Crystal record: Zr3CAs (Cmcm)

The starting structure is a calculated one from the Alexandria database (agm002202287).

How was it computed?
The geometry is from r2SCAN (our DFT code, 500 eV cutoff) under symmetry constraints. Values from PBEsol (our DFT code) and the machine-learned potential PET-OMAD-S follow a separate relaxation.

Computing times, on virtual CPUs of a shared AMD EPYC server
Method | k-points | One run
r2SCAN (our DFT code) | 9×9×4 | 99 s on 1 CPU
r2SCAN (VASP) | 9×9×4 | not given
PBEsol (our DFT code) | 9×9×4 | 64 s on 1 CPU
r2SCAN+rVV10 (our DFT code) | 9×9×4 | 70 s on 1 CPU
HSE06 (our DFT code) | 9×9×4 | 91 s on 8 CPUs
HISS (our DFT code) | 9×9×4 | 91 s on 8 CPUs
PET-OMAD-S | n/a | under 1 s on 1 CPU
One run is the wall time to compute the 10-atom cell from scratch, at fixed geometry with those k-points, plus any analysis of its bands, orbitals and charges, which differs between methods.

The formation energy's elemental references include diamond-cubic C. The density of states is a broadened average over interpolated bands, and can be 20% or more from the value at the Fermi level itself.

What does the calculation predict?
Property | Method and value
Formation energy (eV/atom) | r2SCAN gives −1.136, PBEsol gives −1.062, PET-OMAD-S gives −1.063
Volume per atom (Å³) | r2SCAN gives 17.28, PBEsol gives 16.80, PET-OMAD-S gives 16.81
Bulk modulus (GPa) | PBEsol gives 162, PET-OMAD-S gives 143
Density of states at E_F (states/eV per atom) | r2SCAN gives 0.39, PBEsol gives 0.40
Shear modulus (GPa) | PBEsol gives 99, PET-OMAD-S gives 87
Debye temperature from elasticity (K) | PBEsol gives 480, PET-OMAD-S gives 451
Highest phonon at Γ (cm⁻¹) | PBEsol gives 613, PET-OMAD-S gives 587

It has no band gap in r2SCAN, and the states at the Fermi level are mainly Zr d. It has none in HSE06 or HISS either.

What is known of its stability?
At 0 K, PBEsol finds no imaginary vibration at the zone centre.

Where are the atoms?
The crystal is orthorhombic (Cmcm). Its primitive cell in fractional coordinates:
a, b, c = 5.866, 5.866, 8.781 Å; α, β, γ = 90°, 90°, 145.12°
C 0 0 0
C 0 0 0.5
As 0.2527 0.7473 0.25
As 0.7473 0.2527 0.75
Zr 0.9401 0.0599 0.25
Zr 0.0599 0.9401 0.75
Zr 0.6306 0.3694 0.0548
Zr 0.3694 0.6306 0.9452
Zr 0.3694 0.6306 0.5548
Zr 0.6306 0.3694 0.4452